Relaxed structures: BiSb3Se6

One point defect at a time was put into BiSb3Se6: Bi-on-Se antisite (site 6 of 6); Sb interstitial; O interstitial. The perfect cell has 30 atoms. Its lattice was held, and the atoms relaxed.

A neutral Bi-on-Se antisite (site 6 of 6) in BiSb3Se6 (Cm), 30-atom cell, relaxed in PBE+D3(BJ) (VASP):
30
Lattice="0 -7.0225 0 -6.0817 3.5112 0 2.0272 -1.1704 -18.7613" pbc="T T T"
Sb -2.027 -3.511 -16.946
Sb -4.054 0 -16.946
Sb -0.002 0.001 -16.945
Se -4.058 -2.345 -15.398
Se 0.002 -2.336 -15.398
Se -2.029 1.171 -15.387
Se -0.051 -4.719 -12.971
Se -2.02 -1.108 -12.971
Se -3.994 2.306 -12.973
Bi -2.026 -3.477 -11.328
Bi -4.084 -0.018 -11.328
Bi 0.035 -0.02 -11.325
Se -4.055 -2.344 -9.273
Se 0.002 -2.338 -9.273
Bi -2.02 1.166 -9.276
Sb 0.001 -4.665 -7.363
Sb -2.041 -1.179 -7.363
Sb -4.07 2.35 -7.378
Se -2.045 -3.589 -5.805
Se -0.067 0.039 -5.816
Se -3.996 0.054 -5.805
Se -4.056 -2.346 -3.426
Se 0.004 -2.337 -3.426
Se -2.017 1.165 -3.435
Sb 0.003 -4.684 -1.879
Sb -2.024 -1.172 -1.879
Sb -4.05 2.339 -1.872
Se -2.027 -3.512 -0.028
Se -4.054 0 -0.028
Se 0.003 -0.002 -0.033

A neutral Sb interstitial in BiSb3Se6 (Cm), 30-atom cell, relaxed in PBE+D3(BJ) (VASP):
31
Lattice="0 -7.0225 0 -6.0817 3.5112 0 2.0272 -1.1704 -18.7613" pbc="T T T"
Sb -1.921 -3.573 -17.389
Sb -4.033 0.011 -17.21
Sb 0.001 -0.025 -17.21
Se 0.112 -2.256 -15.695
Se -2.045 1.031 -15.695
Se 1.146 -5.343 -15.314
Sb -2.747 -3.096 -14.69
Se -2.108 -1.092 -12.655
Se -4.162 2.372 -12.655
Se -0.146 -4.597 -12.615
Bi -0.104 -6.938 -11.017
Bi -2.131 -3.451 -10.955
Bi -4.179 0.048 -11.017
Se -4.132 -2.296 -9.107
Se -0.064 -2.288 -9.119
Se -2.105 1.199 -9.119
Sb -4.11 -4.64 -7.299
Sb -0.062 -4.646 -7.313
Sb -2.091 -1.143 -7.299
Se -0.043 -6.994 -5.794
Se -2.052 -3.497 -5.787
Se -4.101 0.023 -5.794
Se -3.972 -2.389 -3.596
Se 0.056 -2.356 -3.601
Se -1.986 1.129 -3.601
Sb -4.01 -4.69 -2.081
Sb 0.014 -4.69 -2.092
Sb -1.998 -1.205 -2.081
Se -1.896 -3.587 -0.363
Se -6.005 -3.533 -0.25
Se -3.998 -0.055 -0.25

A neutral O interstitial in BiSb3Se6 (Cm), 30-atom cell, relaxed in PBE+D3(BJ) (VASP):
31
Lattice="0 -7.0225 0 -6.0817 3.5112 0 2.0272 -1.1704 -18.7613" pbc="T T T"
Sb -2.105 -3.497 -17.008
Sb -0.033 -0.061 -17.016
Sb 1.818 -3.621 -16.93
Se -4.177 -2.469 -15.435
Se -0.182 -2.366 -15.437
O -3.183 0.539 -15.301
Se -1.617 -5.611 -15.181
Se -4.025 -4.641 -12.79
Se -1.991 -1.137 -12.794
Se 0.095 -4.611 -12.748
Bi 0.051 -6.986 -11.172
Bi -1.986 -3.459 -11.174
Bi -3.978 0.06 -11.155
Se -1.982 -5.813 -9.204
Se -4.026 -2.314 -9.221
Se 0.02 -2.308 -9.221
Sb -4.032 -4.654 -7.387
Sb 0.021 -4.652 -7.384
Sb -2.006 -1.14 -7.387
Se 0.012 -7.003 -5.849
Se -2.018 -3.491 -5.847
Se -4.04 0.022 -5.844
Se -4.139 -2.375 -3.436
Se -0.105 -2.392 -3.438
Se -2.106 1.13 -3.44
Sb -0.098 -4.736 -1.899
Sb -2.132 -1.215 -1.896
Sb -4.165 2.286 -1.913
Se -2.153 -3.573 -0.097
Se -0.078 -0.076 -0.047
Se -4.165 -0.02 -0.047
